Relaxed structures: AuAlClBr3

In a sheet of AuAlClBr3, one Br atom in 18 (site 2 of 3) was replaced by S, Se or I. All runs used one cell of 36 atoms, in which the atoms and the in-plane lattice relaxed.

A sheet of AuAlClBr3, relaxed in r2SCAN:
36
Lattice="13.9656 -0.2927 0 -1.4667 17.0578 0 0 0 16.5459" pbc="T T F"
Br 11.296 3.369 6.573
Br 4.313 3.515 6.573
Br 8.479 9.104 6.573
Br 1.497 9.25 6.573
Br 12.646 14.692 6.573
Br 5.663 14.839 6.573
Br 10.377 -0.031 7.835
Br 3.394 0.115 7.835
Au 11.082 5.436 7.845
Au 4.099 5.583 7.845
Br 7.561 5.704 7.835
Br 0.578 5.85 7.835
Au 8.265 11.171 7.845
Au 1.282 11.317 7.845
Br 11.727 11.292 7.835
Br 4.744 11.438 7.835
Au 12.431 16.759 7.845
Au 5.449 16.906 7.845
Al 11.241 1.956 8.512
Al 4.258 2.103 8.512
Al 8.424 7.691 8.512
Al 1.442 7.837 8.512
Al 12.591 13.279 8.512
Al 5.608 13.426 8.512
Br 13.544 1.742 9.117
Br 6.561 1.888 9.117
Br 10.728 7.477 9.117
Br 3.745 7.623 9.117
Br 7.911 13.212 9.117
Br 0.928 13.358 9.117
Cl 10.257 2.935 10.085
Cl 3.274 3.082 10.085
Cl 7.441 8.67 10.085
Cl 0.458 8.816 10.085
Cl 11.607 14.258 10.085
Cl 4.624 14.405 10.085

A sheet of AuAlClBr3, relaxed in PBEsol:
36
Lattice="13.6681 -0.1869 0 -1.3104 16.8576 0 0 0 16.5459" pbc="T T F"
Br 11.079 3.417 6.559
Br 4.245 3.511 6.559
Br 8.364 9.068 6.559
Br 1.53 9.161 6.559
Br 12.484 14.625 6.559
Br 5.649 14.718 6.559
Br 10.14 0.035 7.821
Br 3.306 0.129 7.821
Br 7.425 5.686 7.821
Br 0.591 5.779 7.821
Br 11.544 11.243 7.821
Br 4.71 11.336 7.821
Au 10.903 5.446 7.856
Au 4.069 5.54 7.856
Au 8.189 11.096 7.856
Au 1.354 11.19 7.856
Au 5.474 16.747 7.856
Au 12.308 16.653 7.856
Al 11.015 2.019 8.51
Al 4.181 2.112 8.51
Al 8.3 7.669 8.51
Al 1.466 7.762 8.51
Al 12.419 13.226 8.51
Al 5.585 13.319 8.51
Br 13.312 1.815 9.135
Br 6.478 1.909 9.135
Br 10.597 7.466 9.135
Br 3.763 7.559 9.135
Br 7.883 13.116 9.135
Br 1.049 13.21 9.135
Cl 10.027 3.001 10.085
Cl 3.193 3.095 10.085
Cl 0.478 8.745 10.085
Cl 7.312 8.652 10.085
Cl 11.431 14.208 10.085
Cl 4.597 14.302 10.085

S substituting for Br (site 2 of 3) in a sheet of AuAlClBr3, 1 in 18, spin-polarized, relaxed in r2SCAN:
36
Lattice="13.8606 -0.4061 0 -1.5961 17.0238 0 0 0 16.5459" pbc="T T F"
Br 1.281 9.417 6.388
Br 8.219 9.159 6.488
Br 11.184 3.14 6.614
S 4.374 3.287 6.642
Br 12.436 14.581 6.687
Br 5.399 14.666 6.744
Au 3.361 5.106 7.398
Br 0.684 5.843 7.354
Br 7.428 5.666 7.578
Au 10.917 5.287 7.721
Au 1.118 11.377 7.833
Au 0.032 0.057 7.933
Au 8.036 11.146 7.885
Au 5.268 16.784 7.94
Br 11.473 11.213 7.985
Br 3.368 0.085 8.131
Br 4.521 11.311 8.137
Br 10.352 -0.158 8.169
Al 1.44 7.873 8.197
Al 8.264 7.628 8.337
Br 3.71 7.426 8.532
Al 4.291 2.132 8.596
Al 12.367 13.197 8.641
Al 11.233 1.871 8.661
Al 5.398 13.325 8.729
Br 10.605 7.422 8.83
Br 6.633 1.862 9.128
Br 13.562 1.72 9.17
Br 0.805 13.329 9.245
Br 7.714 13.111 9.279
Cl 0.425 8.579 9.879
Cl 7.347 8.506 10.004
Cl 10.325 2.983 10.19
Cl 3.419 3.125 10.24
Cl 11.415 14.201 10.215
Cl 4.459 14.345 10.3

S substituting for Br (site 2 of 3) in a sheet of AuAlClBr3, 1 in 18, spin-polarized, relaxed in PBEsol:
36
Lattice="13.5981 -0.2986 0 -1.4399 16.8132 0 0 0 16.5459" pbc="T T F"
Br 8.206 9.094 6.482
Br 1.324 9.291 6.478
Br 11.096 3.236 6.587
S 4.336 3.386 6.639
Br 12.292 14.535 6.631
Br 5.397 14.498 6.662
Au 3.244 5.102 7.508
Br 7.451 5.609 7.587
Br 0.673 5.797 7.625
Au 10.841 5.327 7.762
Au 0.055 0.052 7.947
Br 3.263 0.12 7.908
Au 8.015 11.053 7.883
Br 11.352 11.162 7.9
Au 1.214 11.262 7.88
Au 5.264 16.564 7.903
Br 10.122 -0.07 8.018
Br 4.524 11.148 8.039
Al 8.236 7.592 8.355
Al 1.466 7.866 8.38
Al 4.186 2.139 8.518
Al 11.022 1.926 8.612
Al 12.219 13.154 8.586
Br 3.716 7.352 8.717
Al 5.382 13.169 8.655
Br 10.568 7.428 8.907
Br 6.506 1.812 9.124
Br 13.316 1.759 9.249
Br 0.915 13.234 9.23
Br 7.688 13.003 9.258
Cl 7.274 8.471 10.003
Cl 0.461 8.647 10.04
Cl 10.053 3.03 10.119
Cl 3.279 3.01 10.222
Cl 11.228 14.124 10.164
Cl 4.404 14.167 10.224

Se substituting for Br (site 2 of 3) in a sheet of AuAlClBr3, 1 in 18, spin-polarized, relaxed in r2SCAN:
36
Lattice="13.8788 -0.4749 0 -1.6805 16.9422 0 0 0 16.5459" pbc="T T F"
Br 1.169 9.378 6.305
Br 8.121 9.088 6.415
Se 4.526 3.168 6.525
Br 11.144 2.965 6.695
Br -1.435 14.986 6.749
Br 5.384 14.662 6.81
Au 3.146 4.939 7.167
Br 0.617 5.771 7.16
Br 7.404 5.552 7.412
Au 10.857 5.159 7.701
Au 1.016 11.29 7.811
Au 7.941 11.035 7.866
Br 11.386 11.135 7.941
Au 0.08 0.121 8.015
Au 6.934 -0.205 8.078
Al 1.401 7.783 8.066
Br 4.43 11.269 8.06
Al 8.194 7.515 8.227
Br 3.658 7.34 8.34
Br 10.41 -0.258 8.437
Br 3.404 0.093 8.41
Al 4.375 2.147 8.707
Br 10.539 7.341 8.712
Al 12.321 13.075 8.666
Al 5.331 13.242 8.742
Al 11.272 1.805 8.801
Br 13.615 1.711 9.255
Br 6.69 1.855 9.331
Br 7.634 12.963 9.315
Br 0.725 13.199 9.284
Cl 0.362 8.41 9.766
Cl 7.254 8.33 9.912
Cl 3.512 3.327 10.227
Cl 10.392 2.98 10.298
Cl 11.381 14.063 10.256
Cl 4.392 14.224 10.337

Se substituting for Br (site 2 of 3) in a sheet of AuAlClBr3, 1 in 18, spin-polarized, relaxed in PBEsol:
36
Lattice="13.6615 -0.3584 0 -1.5188 16.7399 0 0 0 16.5459" pbc="T T F"
Br 8.136 9 6.428
Br 1.244 9.278 6.397
Br 11.142 3.078 6.601
Se 4.616 3.428 6.564
Br -1.337 14.778 6.696
Br 5.378 14.517 6.761
Au 3.181 5.079 7.372
Br 7.501 5.45 7.391
Br 0.648 5.751 7.443
Au 10.837 5.199 7.71
Au 7.948 10.924 7.873
Br 11.32 11.055 7.937
Au 1.14 11.2 7.861
Au 0.078 0.071 8.003
Br 3.301 0.206 7.987
Br 4.465 11.113 7.971
Au 5.239 16.526 8.09
Br 10.192 -0.165 8.185
Al 8.204 7.437 8.247
Al 1.402 7.811 8.271
Al 4.279 2.198 8.597
Br 3.648 7.363 8.645
Al 12.224 13.022 8.641
Al 11.098 1.855 8.678
Al 5.34 13.091 8.686
Br 10.535 7.325 8.802
Br 13.401 1.724 9.292
Br 7.644 12.855 9.283
Br 0.854 13.123 9.282
Br 6.527 1.787 9.4
Cl 7.194 8.223 9.911
Cl 0.322 8.523 9.917
Cl 10.147 3.012 10.156
Cl 3.304 3.179 10.201
Cl 11.254 14.003 10.225
Cl 4.375 14.03 10.298

I substituting for Br (site 2 of 3) in a sheet of AuAlClBr3, 1 in 18, relaxed in r2SCAN:
36
Lattice="13.978 -0.285 0 -1.4576 17.1172 0 0 0 16.5459" pbc="T T F"
I 4.287 3.502 6.32
Br 11.299 3.409 6.59
Br 8.503 9.136 6.606
Br 1.49 9.29 6.575
Br 12.659 14.752 6.584
Br 5.689 14.899 6.578
Au 4.095 5.644 7.706
Br 10.386 -0.005 7.822
Br 11.74 11.35 7.84
Au 1.28 11.358 7.843
Br 4.759 11.492 7.817
Au 12.447 16.824 7.847
Au 11.097 5.472 7.868
Br 7.578 5.746 7.894
Br 0.566 5.897 7.857
Au 8.282 11.212 7.86
Au 5.47 16.961 7.854
Br 3.396 0.027 7.952
Al 11.251 1.977 8.514
Al 4.252 2.052 8.523
Al 1.456 7.878 8.518
Al 12.607 13.334 8.52
Al 5.622 13.473 8.509
Al 8.451 7.734 8.554
Br 13.557 1.757 9.108
Br 6.558 1.877 9.135
Br 10.757 7.513 9.147
Br 3.764 7.65 9.083
Br 7.924 13.26 9.121
Br 0.933 13.398 9.119
Cl 3.275 3.109 10.047
Cl 10.27 2.944 10.096
Cl 7.478 8.73 10.122
Cl 0.493 8.867 10.098
Cl 11.627 14.316 10.093
Cl 4.633 14.448 10.08

I substituting for Br (site 2 of 3) in a sheet of AuAlClBr3, 1 in 18, relaxed in PBEsol:
36
Lattice="13.6763 -0.1877 0 -1.3108 16.9269 0 0 0 16.5459" pbc="T T F"
I 4.22 3.504 6.335
Br 11.077 3.45 6.577
Br 8.379 9.105 6.584
Br 1.514 9.212 6.56
Br 12.476 14.688 6.568
Br 5.667 14.776 6.565
Au 4.065 5.614 7.741
Br 10.147 0.055 7.809
Br 0.579 5.835 7.839
Br 11.549 11.302 7.823
Br 4.718 11.39 7.807
Br 3.308 0.037 7.923
Au 10.911 5.478 7.877
Br 7.435 5.732 7.86
Au 8.197 11.14 7.871
Au 1.344 11.242 7.854
Au 12.307 16.72 7.862
Au 5.486 16.799 7.87
Al 11.021 2.033 8.514
Al 4.177 2.053 8.525
Al 8.319 7.713 8.54
Al 1.472 7.815 8.514
Al 12.424 13.284 8.515
Al 5.592 13.367 8.509
Br 13.321 1.822 9.127
Br 3.773 7.602 9.104
Br 7.888 13.165 9.141
Br 1.047 13.265 9.13
Br 6.477 1.883 9.158
Br 10.618 7.5 9.155
Cl 10.036 3.002 10.098
Cl 3.19 3.096 10.06
Cl 7.338 8.704 10.113
Cl 0.499 8.802 10.096
Cl 4.598 14.344 10.083
Cl 11.439 14.264 10.093
